Relaxed structures: LaY3O6

One point defect at a time was put into LaY3O6: Y vacancy (site 2 of 3); La-on-Y antisite (site 3 of 3); O interstitial. The perfect cell has 30 atoms. Its lattice was held, and the atoms relaxed.

A neutral Y vacancy (site 2 of 3) in LaY3O6 (P3m1), 30-atom cell, spin-polarized, relaxed in r2SCAN:
{"group": "P31m", "cell": {"a": 6.462, "c": 11.832}, "sites": [["La", "1a", 0, 0, 0.6037], ["La", "2b", "1/3", "2/3", 0.6214], ["O", "1a", 0, 0, 0.3711], ["O", "1a", 0, 0, 0.8406], ["O", "2b", "1/3", "2/3", 0.3131], ["O", "2b", "1/3", "2/3", 0.8396], ["O", "3c", 0, 0.3573, 0.994], ["O", "3c", 0, 0.3686, 0.4942], ["O", "3c", 0, 0.6582, 0.1697], ["O", "3c", 0, 0.6793, 0.6901], ["Y", "2b", "1/3", "2/3", 0.1207], ["Y", "3c", 0, 0.6635, 0.36], ["Y", "3c", 0, 0.6782, 0.8832]]}

A neutral Y vacancy (site 2 of 3) in LaY3O6 (P3m1), 30-atom cell, spin-polarized, relaxed in PBEsol:
{"group": "P31m", "cell": {"a": 6.426, "c": 11.691}, "sites": [["La", "1a", 0, 0, 0.6023], ["La", "2b", "1/3", "2/3", 0.622], ["O", "1a", 0, 0, 0.3743], ["O", "1a", 0, 0, 0.8414], ["O", "2b", "1/3", "2/3", 0.316], ["O", "2b", "1/3", "2/3", 0.8323], ["O", "3c", 0, 0.3677, 0.9919], ["O", "3c", 0, 0.3685, 0.4951], ["O", "3c", 0, 0.6564, 0.1727], ["O", "3c", 0, 0.6812, 0.6887], ["Y", "2b", "1/3", "2/3", 0.1204], ["Y", "3c", 0, 0.663, 0.3606], ["Y", "3c", 0, 0.6745, 0.884]]}

A neutral Y vacancy (site 2 of 3) in LaY3O6 (P3m1), 30-atom cell, spin-polarized, relaxed in r2SCAN+rVV10:
{"group": "P31m", "cell": {"a": 6.452, "c": 11.757}, "sites": [["La", "1a", 0, 0, 0.6045], ["La", "2b", "1/3", "2/3", 0.6215], ["O", "1a", 0, 0, 0.37], ["O", "1a", 0, 0, 0.839], ["O", "2b", "1/3", "2/3", 0.3127], ["O", "2b", "1/3", "2/3", 0.8414], ["O", "3c", 0, 0.3542, 0.9946], ["O", "3c", 0, 0.3669, 0.4939], ["O", "3c", 0, 0.6602, 0.1681], ["O", "3c", 0, 0.6781, 0.6906], ["Y", "2b", "1/3", "2/3", 0.12], ["Y", "3c", 0, 0.6641, 0.3598], ["Y", "3c", 0, 0.6791, 0.8844]]}

A neutral La-on-Y antisite (site 3 of 3) in LaY3O6 (P3m1), 30-atom cell, relaxed in r2SCAN:
{"group": "P31m", "cell": {"a": 6.462, "c": 11.832}, "sites": [["La", "1a", 0, 0, 0.8881], ["La", "3c", 0, 0.3343, 0.6181], ["O", "1a", 0, 0, 0.1693], ["O", "1a", 0, 0, 0.6825], ["O", "2b", "1/3", "2/3", 0.1779], ["O", "2b", "1/3", "2/3", 0.6843], ["O", "3c", 0, 0.3322, 0.3195], ["O", "3c", 0, 0.344, 0.8322], ["O", "3c", 0, 0.6506, 0.0086], ["O", "3c", 0, 0.6647, 0.4889], ["Y", "1a", 0, 0, 0.3632], ["Y", "2b", "1/3", "2/3", 0.3668], ["Y", "2b", "1/3", "2/3", 0.8806], ["Y", "3c", 0, 0.3392, 0.1253]]}

A neutral La-on-Y antisite (site 3 of 3) in LaY3O6 (P3m1), 30-atom cell, relaxed in PBEsol:
{"group": "P31m", "cell": {"a": 6.426, "c": 11.691}, "sites": [["La", "1a", 0, 0, 0.8882], ["La", "3c", 0, 0.3342, 0.6179], ["O", "1a", 0, 0, 0.1694], ["O", "1a", 0, 0, 0.6828], ["O", "2b", "1/3", "2/3", 0.1777], ["O", "2b", "1/3", "2/3", 0.6842], ["O", "3c", 0, 0.3324, 0.3199], ["O", "3c", 0, 0.3435, 0.8316], ["O", "3c", 0, 0.6513, 0.0083], ["O", "3c", 0, 0.6649, 0.4896], ["Y", "1a", 0, 0, 0.3637], ["Y", "2b", "1/3", "2/3", 0.3673], ["Y", "2b", "1/3", "2/3", 0.8803], ["Y", "3c", 0, 0.3391, 0.1249]]}

A neutral La-on-Y antisite (site 3 of 3) in LaY3O6 (P3m1), 30-atom cell, relaxed in r2SCAN+rVV10:
{"group": "P31m", "cell": {"a": 6.452, "c": 11.757}, "sites": [["La", "1a", 0, 0, 0.8885], ["La", "3c", 0, 0.3343, 0.6179], ["O", "1a", 0, 0, 0.169], ["O", "1a", 0, 0, 0.6826], ["O", "2b", "1/3", "2/3", 0.1776], ["O", "2b", "1/3", "2/3", 0.6842], ["O", "3c", 0, 0.3322, 0.3198], ["O", "3c", 0, 0.3439, 0.8322], ["O", "3c", 0, 0.6507, 0.0084], ["O", "3c", 0, 0.665, 0.4888], ["Y", "1a", 0, 0, 0.3637], ["Y", "2b", "1/3", "2/3", 0.3672], ["Y", "2b", "1/3", "2/3", 0.8809], ["Y", "3c", 0, 0.339, 0.125]]}

A neutral O interstitial in LaY3O6 (P3m1), 30-atom cell, relaxed in r2SCAN:
31
Lattice="0 -6.4618 0 5.596 3.2309 0 0 0 11.832" pbc="T T T"
O 0.011 -6.381 0.121
O 1.855 -3.15 0.121
O 3.731 0.089 0.1
Y 3.731 -4.195 1.445
Y 1.868 -0.963 1.459
Y 5.593 -0.963 1.459
O 3.731 -2.043 2.017
O 1.85 -5.268 2.052
O 0.016 -2.037 2.052
O 3.731 -4.165 3.706
O 1.908 -0.935 3.773
O 5.554 -0.935 3.773
Y 1.82 -5.218 4.286
Y 3.731 -2.086 4.284
Y 0.046 -1.987 4.286
O 3.731 0.631 5.491
O 0.044 -6.433 5.865
O 1.822 -3.202 5.865
O 3.731 -0.675 6.118
La 0.071 -4.323 7.496
La 3.731 -4.211 7.453
La 1.794 -1.092 7.496
O 1.94 1.073 8.244
O 5.522 1.073 8.244
O 3.731 -2.116 8.282
O 0.027 -4.272 9.989
O 3.731 -4.238 10.013
O 1.838 -1.042 9.989
Y 1.883 -5.344 10.528
Y 3.731 -2.097 10.529
Y 5.579 1.118 10.528

A neutral O interstitial in LaY3O6 (P3m1), 30-atom cell, relaxed in PBEsol:
31
Lattice="0 -6.4259 0 5.565 3.2129 0 0 0 11.6909" pbc="T T T"
O 0.008 -6.346 0.118
O 1.847 -3.133 0.118
O 3.71 0.087 0.098
Y 3.71 -4.171 1.422
Y 1.859 -0.96 1.437
Y 5.561 -0.96 1.437
O 1.839 -5.24 2.022
O 0.016 -2.027 2.022
O 3.71 -2.033 1.993
O 3.71 -4.144 3.665
O 1.898 -0.929 3.73
O 5.522 -0.929 3.73
Y 1.808 -5.189 4.236
Y 3.71 -2.075 4.241
Y 0.047 -1.976 4.236
O 3.71 0.631 5.414
O 0.039 -6.394 5.803
O 1.816 -3.181 5.803
O 3.71 -0.659 6.06
La 0.073 -4.301 7.407
La 3.71 -4.19 7.361
La 1.782 -1.088 7.407
O 1.93 1.065 8.148
O 5.49 1.065 8.148
O 3.71 -2.103 8.178
O 0.027 -4.25 9.869
O 3.71 -4.214 9.888
O 1.828 -1.037 9.869
Y 1.873 -5.314 10.404
Y 3.71 -2.086 10.403
Y 5.547 1.111 10.404

A neutral O interstitial in LaY3O6 (P3m1), 30-atom cell, relaxed in r2SCAN+rVV10:
31
Lattice="0 -6.4521 0 5.5877 3.2261 0 0 0 11.7568" pbc="T T T"
O 0.01 -6.372 0.117
O 1.853 -3.146 0.117
O 3.725 0.088 0.1
Y 3.725 -4.192 1.431
Y 1.867 -0.964 1.445
Y 5.584 -0.964 1.445
O 1.846 -5.262 2.033
O 0.017 -2.036 2.033
O 3.725 -2.043 1.999
O 3.725 -4.164 3.683
O 1.907 -0.934 3.75
O 5.543 -0.934 3.75
Y 1.814 -5.212 4.261
Y 3.725 -2.088 4.261
Y 0.049 -1.986 4.261
O 3.725 0.628 5.453
O 0.041 -6.418 5.823
O 1.822 -3.192 5.823
O 3.725 -0.674 6.085
La 0.072 -4.314 7.448
La 3.725 -4.201 7.404
La 1.79 -1.088 7.448
O 3.725 -2.109 8.231
O 1.938 1.073 8.193
O 5.512 1.073 8.193
O 0.028 -4.264 9.929
O 1.835 -1.038 9.929
O 3.725 -4.23 9.952
Y 1.88 -5.333 10.467
Y 3.725 -2.092 10.469
Y 5.57 1.119 10.467
